Relaxed structures: Sn2PbSi5

Biaxial strain was applied to Sn2PbSi5 in the (001) plane. Positive strain is tensile. Indices refer to the conventional cell of the ordered crystal (Cmm2). On the tetragonal axes of the simpler crystal in which Si and Pb aren't told apart, (001) is of the type {001}. The atoms and the rest of the lattice relaxed, so that the only stress is the imposed one.

Sn2PbSi5 (Cmm2), -2% biaxial strain in the (001) plane, relaxed in r2SCAN (VASP):
{"group": "Cmm2", "cell": {"a": 8.082, "b": 8.198, "c": 6.029}, "sites": [["Pb", "2a", 0, 0, 0.9729], ["Si", "2b", 0, 0.5, 0.9754], ["Si", "4c", 0.25, 0.25, 0.523], ["Si", "4e", 0, 0.2655, 0.7376], ["Sn", "4d", 0.2376, 0.5, 0.2652]]}

Sn2PbSi5 (Cmm2), -2% biaxial strain in the (001) plane, relaxed in PBEsol (VASP):
{"group": "Cmm2", "cell": {"a": 8.049, "b": 8.186, "c": 6.027}, "sites": [["Pb", "2a", 0, 0, 0.029], ["Si", "2b", 0, 0.5, 0.0246], ["Si", "4c", 0.25, 0.25, 0.4768], ["Si", "4e", 0, 0.2666, 0.2628], ["Sn", "4d", 0.2373, 0.5, 0.7336]]}

Sn2PbSi5 (Cmm2), -1% biaxial strain in the (001) plane, relaxed in r2SCAN (VASP):
{"group": "Cmm2", "cell": {"a": 8.164, "b": 8.281, "c": 5.981}, "sites": [["Pb", "2a", 0, 0, 0.9724], ["Si", "2b", 0, 0.5, 0.9761], ["Si", "4c", 0.25, 0.25, 0.5229], ["Si", "4e", 0, 0.2656, 0.7377], ["Sn", "4d", 0.2381, 0.5, 0.2652]]}

Sn2PbSi5 (Cmm2), -1% biaxial strain in the (001) plane, relaxed in PBEsol (VASP):
{"group": "Cmm2", "cell": {"a": 8.132, "b": 8.27, "c": 5.97}, "sites": [["Pb", "2a", 0, 0, 0.9711], ["Si", "2b", 0, 0.5, 0.9759], ["Si", "4c", 0.25, 0.25, 0.523], ["Si", "4e", 0, 0.2662, 0.7375], ["Sn", "4d", 0.2377, 0.5, 0.266]]}

Sn2PbSi5 (Cmm2), +1% biaxial strain in the (001) plane, relaxed in r2SCAN (VASP):
{"group": "Cmm2", "cell": {"a": 8.329, "b": 8.448, "c": 5.884}, "sites": [["Pb", "2a", 0, 0, 0.9727], ["Si", "2b", 0, 0.5, 0.9761], ["Si", "4c", 0.25, 0.25, 0.5226], ["Si", "4e", 0, 0.2652, 0.7379], ["Sn", "4d", 0.2382, 0.5, 0.2651]]}

Sn2PbSi5 (Cmm2), +1% biaxial strain in the (001) plane, relaxed in PBEsol (VASP):
{"group": "Cmm2", "cell": {"a": 8.296, "b": 8.437, "c": 5.859}, "sites": [["Pb", "2a", 0, 0, 0.0291], ["Si", "2b", 0, 0.5, 0.0238], ["Si", "4c", 0.25, 0.25, 0.4772], ["Si", "4e", 0, 0.2658, 0.2622], ["Sn", "4d", 0.2382, 0.5, 0.7341]]}

Sn2PbSi5 (Cmm2), +2% biaxial strain in the (001) plane, relaxed in r2SCAN (VASP):
{"group": "Cmm2", "cell": {"a": 8.412, "b": 8.532, "c": 5.834}, "sites": [["Pb", "2a", 0, 0, 0.9727], ["Si", "2b", 0, 0.5, 0.976], ["Si", "4c", 0.25, 0.25, 0.5225], ["Si", "4e", 0, 0.2651, 0.738], ["Sn", "4d", 0.2382, 0.5, 0.265]]}

Sn2PbSi5 (Cmm2), +2% biaxial strain in the (001) plane, relaxed in PBEsol (VASP):
{"group": "Cmm2", "cell": {"a": 8.378, "b": 8.52, "c": 5.803}, "sites": [["Pb", "2a", 0, 0, 0.0291], ["Si", "2b", 0, 0.5, 0.0242], ["Si", "4c", 0.25, 0.25, 0.4771], ["Si", "4e", 0, 0.2656, 0.2622], ["Sn", "4d", 0.2381, 0.5, 0.7341]]}

Sn2PbSi5 (Cmm2), +2% biaxial strain in the (001) plane, other dimensions held, relaxed in r2SCAN (VASP):
{"group": "Cmm2", "cell": {"a": 8.412, "b": 8.532, "c": 5.933}, "sites": [["Pb", "2a", 0, 0, 0.9736], ["Si", "2b", 0, 0.5, 0.9761], ["Si", "4c", 0.25, 0.25, 0.5222], ["Si", "4e", 0, 0.2649, 0.7381], ["Sn", "4d", 0.2382, 0.5, 0.2648]]}

Sn2PbSi5 (Cmm2), +2% biaxial strain in the (001) plane, other dimensions held, relaxed in PBEsol (VASP):
{"group": "Cmm2", "cell": {"a": 8.378, "b": 8.52, "c": 5.915}, "sites": [["Pb", "2a", 0, 0, 0.028], ["Si", "2b", 0, 0.5, 0.024], ["Si", "4c", 0.25, 0.25, 0.4776], ["Si", "4e", 0, 0.2654, 0.262], ["Sn", "4d", 0.2382, 0.5, 0.7344]]}
